Relaxed structures: Cd2Ta2O7

One point defect at a time was put into Cd2Ta2O7: O vacancy (4-fold site); Cd vacancy. The perfect cell has 44 atoms. Its lattice was held, and the atoms relaxed.

A neutral O vacancy (4-fold site) in Cd2Ta2O7 (Fd-3m), 44-atom cell, relaxed in PBE (VASP):
{"group": "P-4m2", "cell": {"a": 7.435, "c": 10.515}, "sites": [["Cd", "4j", 0, 0.2484, 0.1243], ["Cd", "4k", 0.2497, 0.5, 0.3751], ["O", "1c", 0.5, 0.5, 0.5], ["O", "2e", 0, 0, 0.3071], ["O", "2f", 0.5, 0.5, 0.191], ["O", "2g", 0, 0.5, 0.252], ["O", "2g", 0, 0.5, 0.5591], ["O", "2g", 0, 0.5, 0.942], ["O", "4h", 0.3076, 0.3076, 0], ["O", "4i", 0.1913, 0.1913, 0.5], ["O", "8l", 0.1912, 0.3086, 0.7502], ["Ta", "4j", 0, 0.25, 0.6249], ["Ta", "4k", 0.2499, 0.5, 0.8748]]}

A neutral Cd vacancy in Cd2Ta2O7 (Fd-3m), 44-atom cell, spin-polarized, relaxed in PBE (VASP):
{"group": "P2/m", "cell": {"a": 7.435, "b": 7.435, "c": 10.515, "beta": 90.0}, "sites": [["Cd", "1b", 0, 0.5, 0], ["Cd", "1c", 0, 0, 0.5], ["Cd", "1g", 0.5, 0, 0.5], ["Cd", "4o", 0.2502, 0.2431, 0.2554], ["O", "2m", 0.2445, 0, 0.6802], ["O", "2m", 0.2496, 0, 0.0681], ["O", "2m", 0.2526, 0, 0.3776], ["O", "2n", 0.2071, 0.5, 0.1502], ["O", "2n", 0.2396, 0.5, 0.8114], ["O", "2n", 0.2505, 0.5, 0.4349], ["O", "4o", 0.0566, 0.3064, 0.6243], ["O", "4o", 0.0597, 0.1913, 0.8758], ["O", "4o", 0.4422, 0.1855, 0.8712], ["O", "4o", 0.4433, 0.308, 0.6252], ["Ta", "1a", 0, 0, 0], ["Ta", "1d", 0.5, 0, 0], ["Ta", "1f", 0, 0.5, 0.5], ["Ta", "1h", 0.5, 0.5, 0.5], ["Ta", "4o", 0.2523, 0.2502, 0.7517]]}
